RhCo2Al4 (R-3m)

The starting structure is a calculated one from the Alexandria database (agm006018540).

Our DFT code relaxed the cell in r2SCAN, with our DFT code's soft PAW datasets, plane waves to 500 eV, Gaussian smearing of 0.1 eV. A copy was also relaxed with the hybrid HSE06 (our DFT code) and PBEsol (our DFT code).

Computing times, on virtual CPUs of a shared AMD EPYC server
Method | k-points | One run
r2SCAN (our DFT code) | 10×10×10 | 51 s on 1 CPU
PBEsol (our DFT code) | 10×10×10 | 38 s on 1 CPU
r2SCAN+SOC (our DFT code) | 10×10×10 | 2.2 min on 1 CPU
HSE06 (our DFT code) | 8×8×8 | 49 s on 6 CPUs
PBEsol+DMFT (w2dynamics) | 10×10×10 | not given
One run is the wall time to compute the 7-atom cell from scratch, at fixed geometry with those k-points, plus any analysis of its bands, orbitals and charges, which differs between methods. DMFT's k-points and times are for primitive cells, which can have fewer atoms, and one run covers its bands and all the iterations of its loop.

The properties listed below are for a state with no moment on Co. The resistivity is only the part that phonons cause in a perfect, ordered crystal, by the Boltzmann equation with harmonic phonons and no thermal expansion. In tests, half of 74 compounds measured 1.1 to 2 times r2SCAN's value, or 1.2 to 2.1 times PBEsol's, in part from their defects. A quarter measured more, carbides often several times as much, and a few about a third less than was computed. The mean over directions is the inverse of the mean conductivity, and is near a polycrystal's value. HSE06 tends to make a metal's bands too wide and its moments too large, so a GGA is often nearer to measurement.

Formation energy (eV/atom): r2SCAN gives −0.575, HSE06 gives −0.536, PBEsol gives −0.617
Volume per atom (Å³): r2SCAN gives 13.30, HSE06 gives 13.12, PBEsol gives 13.24
Resistivity from phonons at 300 K (mean over directions), in μΩ cm: r2SCAN gives 16.5, PBEsol gives 14.9
Bulk modulus (GPa): PBEsol gives 161

It has no band gap in r2SCAN. It has none in HSE06 either. Local-orbital vdW-DF2 in the program SIESTA disagrees on the volume per atom, giving 14.62 Å³. Dynamical mean-field theory (PBEsol+DMFT in w2dynamics; U = 7.3 eV and J = 0.88 eV on Co d; U = 4.5 eV and J = 0.67 eV on Rh d) describes the paramagnet at 600 K. Such results depend on U and J. The paramagnet is a Fermi liquid. It has a mass enhancement of 1.3 and no large unscreened d moment.

At 0 K, r2SCAN finds no imaginary vibration in a supercell of 448 atoms.

The crystal is trigonal (R-3m). Its primitive cell in POSCAR format:
RhCo2Al4
1.0
-4.069 0 0
2.0345 -3.5239 0
2.0345 1.1746 6.4919
Al Co Rh
4 2 1
Direct
0.2613 0.1306 0.3919
0.7387 0.8694 0.6081
0.7676 0.3838 0.1514
0.2324 0.6162 0.8486
0.508 0.254 0.762
0.492 0.746 0.238
0 0 0